Relaxed structures: RbScHgBr6

Films of RbScHgBr6 with (11-20) faces were cut to different thicknesses. Each has the bulk's composition, and bare surfaces. The in-plane lattice was held at the bulk's, and all atoms relaxed.

RbScHgBr6 (P312), relaxed in HSE06:
{"group": "P312", "cell": {"a": 7.147, "c": 7.65}, "sites": [["Br", "6l", 0.316, 0.0316, 0.2955], ["Hg", "1f", "2/3", "1/3", 0.5], ["Rb", "1c", "1/3", "2/3", 0], ["Sc", "1b", 0, 0, 0.5]]}

RbScHgBr6 (P312), relaxed in PBEsol:
{"group": "P312", "cell": {"a": 7.059, "c": 7.495}, "sites": [["Br", "6l", 0.316, 0.0316, 0.2914], ["Hg", "1f", "2/3", "1/3", 0.5], ["Rb", "1c", "1/3", "2/3", 0], ["Sc", "1b", 0, 0, 0.5]]}

RbScHgBr6 (P312), relaxed in r2SCAN+D3(BJ):
{"group": "P312", "cell": {"a": 7.114, "c": 7.279}, "sites": [["Br", "6l", 0.3163, 0.0334, 0.2835], ["Hg", "1f", "2/3", "1/3", 0.5], ["Rb", "1c", "1/3", "2/3", 0], ["Sc", "1b", 0, 0, 0.5]]}

The (11-20) surface of RbScHgBr6 (P312), 3.5 Å film, relaxed in HSE06:
9
Lattice="7.6508 0 0 0 12.3806 0 0 0 15.8204" pbc="T T F"
Br 4.487 12.274 6.118
Br 1.645 3.015 6.971
Br 1.972 9.12 7.235
Hg 3.825 2.388 7.91
Rb 0 6.228 7.91
Sc 3.825 10.66 7.91
Br 5.679 9.12 8.585
Br 6.006 3.015 8.849
Br 3.164 12.274 9.702

The (11-20) surface of RbScHgBr6 (P312), 3.5 Å film, relaxed in PBEsol:
9
Lattice="7.495 0 0 0 12.2271 0 0 0 15.8204" pbc="T T F"
Br 4.364 12.166 6.111
Br 1.552 2.972 7.045
Br 1.884 9.029 7.291
Hg 3.747 2.271 7.91
Rb 0 6.093 7.91
Sc 3.747 10.551 7.91
Br 5.611 9.029 8.529
Br 5.943 2.972 8.775
Br 3.131 12.166 9.709

The (11-20) surface of RbScHgBr6 (P312), 3.5 Å film, relaxed in r2SCAN:
9
Lattice="7.5685 0 0 0 12.3331 0 0 0 15.8204" pbc="T T F"
Br 4.469 12.245 6.122
Br 1.605 2.989 6.948
Br 1.93 9.095 7.224
Hg 3.784 2.365 7.91
Rb 0 6.178 7.91
Sc 3.784 10.631 7.91
Br 5.639 9.095 8.596
Br 5.963 2.989 8.873
Br 3.1 12.245 9.699

The (11-20) surface of RbScHgBr6 (P312), 3.5 Å film, relaxed in r2SCAN+D3(BJ):
9
Lattice="7.3171 0 0 0 12.3071 0 0 0 15.8204" pbc="T T F"
Br 4.51 12.227 6.195
Br 1.571 3.005 6.776
Br 1.871 9.074 7.071
Hg 3.659 2.331 7.91
Rb 0 6.133 7.91
Sc 3.659 10.611 7.91
Br 5.446 9.074 8.75
Br 5.746 3.005 9.044
Br 2.807 12.227 9.626

The (11-20) surface of RbScHgBr6 (P312), 7.1 Å film, relaxed in HSE06:
18
Lattice="7.6508 0 0 0 12.3806 0 0 0 19.3502" pbc="T T F"
Br 1.669 8.972 6.354
Br 2.703 4.008 6.645
Br 1.013 0.035 7.85
Hg 3.13 1.928 7.921
Br 4.594 12.119 7.97
Sc 2.58 10.316 8.217
Rb 0.794 6.291 8.491
Br 4.592 8.63 8.68
Br 6.303 3.414 9.051
Br 1.348 9.605 10.3
Br 3.059 2.44 10.67
Rb 6.857 0.1 10.859
Sc 5.071 4.126 11.133
Br 3.057 5.929 11.38
Hg 4.52 8.118 11.43
Br 6.638 6.225 11.5
Br 4.948 10.198 12.705
Br 5.982 2.782 12.996

The (11-20) surface of RbScHgBr6 (P312), 7.1 Å film, relaxed in PBEsol:
18
Lattice="7.495 0 0 0 12.2271 0 0 0 19.3502" pbc="T T F"
Br 1.673 8.782 6.454
Br 2.573 3.983 6.666
Br 1.019 0 7.873
Hg 3.144 1.947 7.941
Br 4.566 12.009 8.052
Sc 2.576 10.172 8.272
Rb 0.694 6.195 8.525
Br 4.667 8.617 8.698
Br 6.106 3.316 8.994
Br 1.389 9.429 10.356
Br 2.828 2.504 10.653
Rb 6.801 0.082 10.825
Sc 4.918 4.058 11.078
Br 2.929 5.896 11.298
Hg 4.351 8.061 11.409
Br 6.476 6.113 11.477
Br 4.922 10.097 12.684
Br 5.822 2.669 12.897

The (11-20) surface of RbScHgBr6 (P312), 7.1 Å film, relaxed in r2SCAN:
18
Lattice="7.5685 0 0 0 12.3331 0 0 0 19.3502" pbc="T T F"
Br 1.662 8.892 6.333
Br 2.684 4.074 6.825
Br 1.07 0.015 7.799
Hg 3.267 1.941 7.942
Br 4.641 12.072 8.061
Sc 2.597 10.24 8.186
Rb 0.576 6.344 8.507
Br 4.632 8.583 8.618
Br 6.221 3.339 9.084
Br 1.347 9.505 10.266
Br 2.936 2.417 10.733
Rb 6.992 0.177 10.843
Sc 4.972 4.073 11.164
Br 2.927 5.905 11.289
Hg 4.302 8.107 11.408
Br 6.499 6.182 11.551
Br 4.884 10.241 12.525
Br 5.906 2.725 13.017

The (11-20) surface of RbScHgBr6 (P312), 7.1 Å film, relaxed in r2SCAN+D3(BJ):
18
Lattice="7.3171 0 0 0 12.3071 0 0 0 19.3502" pbc="T T F"
Br 1.481 8.971 6.245
Br 2.733 4.101 6.974
Br 0.99 0.07 7.811
Hg 3.184 1.915 8.061
Sc 2.462 10.218 8.143
Br 4.538 11.985 8.155
Rb 0.463 6.373 8.386
Br 4.427 8.45 8.493
Br 6.142 3.298 9.165
Br 1.175 9.451 10.185
Br 2.89 2.297 10.857
Rb 6.855 0.219 10.964
Sc 4.855 4.065 11.207
Br 2.78 5.831 11.195
Hg 4.133 8.069 11.289
Br 6.327 6.224 11.539
Br 4.584 10.255 12.376
Br 5.836 2.817 13.105

The (11-20) surface of RbScHgBr6 (P312), 10.6 Å film, relaxed in HSE06:
27
Lattice="7.6508 0 0 0 12.3806 0 0 0 22.88" pbc="T T F"
Br 2.343 8.974 6.118
Br 1.35 3.813 6.541
Hg 2.644 2.125 7.806
Br 0.594 12.167 7.762
Br 4.232 0.092 7.893
Sc 2.447 10.44 8.067
Rb 7.366 6.265 8.404
Br 4.743 3.993 8.97
Br 4.67 9.264 9.301
Br 1.059 9.271 9.86
Br 2.009 2.263 10.633
Br 2.04 5.97 11.013
Sc 3.825 3.967 11.44
Hg 3.825 8.009 11.44
Rb 0 12.077 11.44
Br 5.611 5.97 11.867
Br 5.642 2.263 12.247
Br 6.592 9.271 13.02
Br 2.981 9.264 13.579
Br 2.908 3.993 13.91
Rb 0.285 6.265 14.476
Sc 5.204 10.44 14.813
Br 3.419 0.092 14.987
Hg 5.007 2.125 15.074
Br 7.057 12.167 15.118
Br 6.301 3.813 16.339
Br 5.308 8.974 16.762

The (11-20) surface of RbScHgBr6 (P312), 10.6 Å film, relaxed in PBEsol:
27
Lattice="7.495 0 0 0 12.2271 0 0 0 22.88" pbc="T T F"
Br 2.253 8.851 6.213
Br 1.212 3.763 6.621
Br 4.171 0.104 7.931
Hg 2.535 2.102 7.892
Br 0.546 12.021 7.897
Sc 2.414 10.314 8.144
Rb 7.187 6.207 8.484
Br 4.616 3.93 8.971
Br 4.647 9.195 9.332
Br 1.067 9.115 9.934
Br 1.911 2.24 10.672
Br 1.958 5.89 11.074
Sc 3.747 3.906 11.44
Hg 3.747 7.927 11.44
Rb 0 11.881 11.44
Br 5.537 5.89 11.806
Br 5.584 2.24 12.208
Br 6.428 9.115 12.946
Br 2.848 9.195 13.548
Br 2.879 3.93 13.909
Rb 0.308 6.207 14.396
Sc 5.081 10.314 14.736
Br 3.324 0.104 14.949
Hg 4.96 2.102 14.988
Br 6.949 12.021 14.983
Br 6.283 3.763 16.259
Br 5.242 8.851 16.667

The (11-20) surface of RbScHgBr6 (P312), 10.6 Å film, relaxed in r2SCAN:
27
Lattice="7.5685 0 0 0 12.3331 0 0 0 22.88" pbc="T T F"
Br 2.311 8.908 6.172
Br 1.224 3.806 6.627
Hg 2.605 2.129 7.82
Br 0.577 12.096 7.799
Br 4.227 0.113 7.923
Sc 2.462 10.4 8.101
Rb 7.219 6.332 8.461
Br 4.684 3.981 8.954
Br 4.713 9.223 9.3
Br 1.115 9.23 9.93
Br 1.964 2.229 10.661
Br 1.986 5.926 11.024
Sc 3.784 3.929 11.44
Hg 3.784 7.981 11.44
Rb 0 12.006 11.44
Br 5.582 5.926 11.856
Br 5.605 2.229 12.219
Br 6.453 9.23 12.95
Br 2.856 9.223 13.58
Br 2.884 3.981 13.926
Rb 0.35 6.332 14.419
Sc 5.107 10.4 14.779
Br 3.341 0.113 14.957
Hg 4.964 2.129 15.06
Br 6.991 12.096 15.081
Br 6.344 3.806 16.253
Br 5.258 8.908 16.708

The (11-20) surface of RbScHgBr6 (P312), 10.6 Å film, relaxed in r2SCAN+D3(BJ):
27
Lattice="7.3171 0 0 0 12.3071 0 0 0 22.88" pbc="T T F"
Br 2.187 8.736 6.273
Br 1.208 3.781 6.582
Br 0.554 12.035 7.747
Hg 2.583 2.145 7.836
Br 4.171 0.109 8.02
Sc 2.421 10.352 8.111
Rb 7.05 6.432 8.299
Br 4.634 3.99 8.977
Br 4.654 9.165 9.285
Br 1.103 9.256 9.989
Br 1.858 2.259 10.626
Br 1.874 5.924 10.97
Sc 3.659 3.958 11.44
Hg 3.659 7.964 11.44
Rb 0 12.011 11.44
Br 5.444 5.924 11.91
Br 5.46 2.259 12.254
Br 6.215 9.256 12.891
Br 2.663 9.165 13.595
Br 2.683 3.99 13.903
Rb 0.267 6.432 14.581
Sc 4.896 10.352 14.769
Br 3.146 0.109 14.86
Hg 4.734 2.145 15.044
Br 6.763 12.035 15.133
Br 6.109 3.781 16.298
Br 5.13 8.736 16.607

The (11-20) surface of RbScHgBr6 (P312), 14.1 Å film, relaxed in HSE06:
36
Lattice="7.6508 0 0 0 12.3806 0 0 0 26.4098" pbc="T T F"
Br 2.519 8.777 6.184
Br 2.57 4.114 6.564
Br 1.39 12.258 7.384
Br 4.941 0.01 7.742
Hg 3.318 2.052 7.704
Sc 3.106 10.358 7.986
Rb 0.36 6.605 8.184
Br 5.204 9.056 8.931
Br 6.086 3.794 9.343
Br 1.651 9.607 9.935
Rb 7.456 0.143 10.503
Br 2.845 2.278 10.457
Br 2.945 5.937 10.557
Sc 4.688 3.942 11.473
Hg 4.071 8.015 11.542
Br 5.994 5.988 12.493
Br 4.769 10.152 12.705
Br 5.962 2.148 12.773
Br 1.688 8.338 13.637
Br 2.882 3.961 13.704
Br 1.657 12.178 13.917
Hg 3.58 1.825 14.868
Sc 2.962 10.132 14.937
Rb 0.194 6.334 15.906
Br 4.706 12.127 15.853
Br 4.806 8.469 15.953
Br 6 3.417 16.474
Br 1.565 9.985 17.067
Br 2.447 2.866 17.479
Rb 7.29 0.415 18.226
Sc 4.545 4.168 18.424
Br 2.71 6.2 18.668
Hg 4.333 8.242 18.706
Br 6.261 6.068 19.026
Br 5.081 10.305 19.846
Br 5.132 2.586 20.226

The (11-20) surface of RbScHgBr6 (P312), 14.1 Å film, relaxed in PBEsol:
36
Lattice="7.495 0 0 0 12.2271 0 0 0 26.4098" pbc="T T F"
Br 2.548 8.628 6.383
Br 2.599 4.139 6.759
Br 1.414 12.12 7.544
Br 4.945 0.026 7.883
Hg 3.331 2.069 7.896
Sc 3.115 10.244 8.142
Rb 0.366 6.511 8.335
Br 5.239 8.992 9.088
Br 5.987 3.634 9.427
Br 1.673 9.469 10.069
Br 2.929 5.84 10.538
Rb 7.278 0.084 10.604
Br 2.736 2.225 10.585
Sc 4.588 3.879 11.535
Hg 4.032 7.933 11.575
Br 5.91 5.935 12.512
Br 4.712 10.11 12.727
Br 5.822 2.092 12.868
Br 1.673 8.205 13.541
Br 2.783 3.996 13.683
Br 1.585 12.049 13.898
Hg 3.463 1.82 14.834
Sc 2.907 9.993 14.874
Rb 0.217 6.198 15.806
Br 4.759 8.339 15.824
Br 4.566 11.954 15.872
Br 5.822 3.355 16.341
Br 1.508 9.747 16.983
Br 2.256 2.878 17.321
Rb 7.129 0.397 18.075
Sc 4.38 4.131 18.268
Br 2.55 6.139 18.526
Hg 4.164 8.182 18.514
Br 6.081 6.007 18.865
Br 4.896 10.253 19.65
Br 4.947 2.514 20.027

The (11-20) surface of RbScHgBr6 (P312), 14.1 Å film, relaxed in r2SCAN:
36
Lattice="7.5685 0 0 0 12.3331 0 0 0 26.4098" pbc="T T F"
Br 2.481 8.698 6.288
Br 2.524 4.162 6.744
Br 1.38 12.216 7.449
Br 4.936 0.024 7.843
Hg 3.378 2.098 7.808
Sc 3.074 10.322 8.053
Rb 0.28 6.596 8.319
Br 5.217 9.031 8.973
Br 6.006 3.677 9.377
Br 1.65 9.566 10.022
Br 2.927 5.903 10.523
Rb 7.348 0.107 10.565
Br 2.758 2.225 10.566
Sc 4.603 3.911 11.514
Hg 4.05 7.999 11.555
Br 5.971 5.974 12.475
Br 4.754 10.196 12.672
Br 5.88 2.126 12.842
Br 1.688 8.293 13.568
Br 2.815 4.029 13.738
Br 1.597 12.141 13.935
Hg 3.519 1.833 14.855
Sc 2.966 10.078 14.896
Rb 0.221 6.274 15.845
Br 4.811 8.391 15.844
Br 4.642 12.07 15.887
Br 5.918 3.4 16.387
Br 1.562 9.843 17.033
Br 2.351 2.864 17.436
Rb 7.288 0.43 18.09
Sc 4.494 4.155 18.356
Br 2.632 6.19 18.567
Hg 4.19 8.264 18.601
Br 6.189 6.049 18.961
Br 5.044 10.329 19.665
Br 5.087 2.531 20.122

The (11-20) surface of RbScHgBr6 (P312), 14.1 Å film, relaxed in r2SCAN+D3(BJ):
36
Lattice="7.3171 0 0 0 12.3071 0 0 0 26.4098" pbc="T T F"
Br 2.291 8.687 6.321
Br 2.373 4.178 6.834
Br 1.191 12.205 7.511
Br 4.733 0.022 7.888
Hg 3.153 2.093 7.915
Sc 2.887 10.308 8.084
Rb 0.16 6.552 8.362
Br 5.031 9.004 8.995
Br 5.823 3.601 9.409
Br 1.504 9.535 10.065
Br 2.768 5.881 10.54
Rb 6.98 0.048 10.65
Br 2.599 2.172 10.672
Sc 4.431 3.919 11.538
Hg 3.927 7.996 11.559
Br 5.847 5.997 12.421
Br 4.628 10.233 12.645
Br 5.736 2.179 12.9
Br 1.581 8.332 13.509
Br 2.689 4.08 13.765
Br 1.47 12.151 13.989
Hg 3.39 1.842 14.85
Sc 2.886 10.072 14.872
Br 4.718 8.325 15.738
Rb 0.337 6.202 15.76
Br 4.549 12.035 15.87
Br 5.814 3.382 16.345
Br 1.494 9.755 17.001
Br 2.286 2.85 17.415
Rb 7.157 0.398 18.048
Sc 4.43 4.155 18.325
Br 2.584 6.176 18.522
Hg 4.164 8.246 18.495
Br 6.127 6.052 18.899
Br 4.944 10.332 19.576
Br 5.026 2.534 20.089
